Crystal record: MgCd2SnO4 (Amm2)

The starting structure is that of SnO (P4/nmm), with 1/2 of the Sn replaced by Cd and 1/4 of the Sn replaced by Mg in one ordered arrangement.

r2SCAN+D3(BJ): meta-GGA DFT (VASP), gave the structure
HSE06@PBE: hybrid DFT (GPAW), at the r2SCAN+D3(BJ) geometry
PBE+D3(BJ): plane-wave DFT (Quantum ESPRESSO), relaxed for itself

Computing times, on virtual CPUs of a shared server
Method | k-points | One run
r2SCAN+D3(BJ) (VASP) | 6×4×4 | not given
r2SCAN+D3(BJ) (GPAW) | 6×4×4 | 8 min on 8 CPUs
PBE+D3(BJ) (Quantum ESPRESSO) | 6×4×4 | not given
LAK (VASP) | 6×4×4 | not given
HSE06@PBE (GPAW) | 4×3×3 | 2.8 min on 4 CPUs
One run is the wall time to compute the 8-atom cell from scratch, at fixed geometry with those k-points, plus any analysis of its bands, orbitals and charges, which differs between methods.

The HSE06@PBE k-mesh misses a band edge, which was reached by a step of 0.38 eV along the r2SCAN+D3(BJ) bands.

Orthorhombic, Amm2 (No. 38), with a = 3.718 Å, b = 6.892 Å, c = 9.259 Å
O 4e (1/2, 0.270, 0.471), 2a (0, 0, 0.183), 2a (0, 0, 0.505)
Mg 2b (1/2, 0, 0.093)
Cd 4d (0, 0.249, 0.341)
Sn 2b (1/2, 0, 0.594)

At 0 K, the machine-learned potential MACE-MPA-0+D3(BJ) finds it unstable, with imaginary vibration in a supercell of 64 atoms (down to 84i cm⁻¹).

Property | Method and value
Band gap (eV) | r2SCAN+D3(BJ) gives 0.85, HSE06@PBE gives 1.16, PBE+D3(BJ) gives 0.63
Formation energy (eV/atom) | r2SCAN+D3(BJ) gives −1.565, PBE+D3(BJ) gives −1.386
Volume per atom (Å³) | r2SCAN+D3(BJ) gives 14.83, PBE+D3(BJ) gives 14.91
Harmonic-mean electron mass (m_e) | r2SCAN+D3(BJ) gives 0.378, PBE+D3(BJ) gives 0.349

In r2SCAN+D3(BJ) the gap is direct; the valence edge is mainly O p, Sn p and Sn s; the conduction edge is mainly O p, Cd s and Cd p.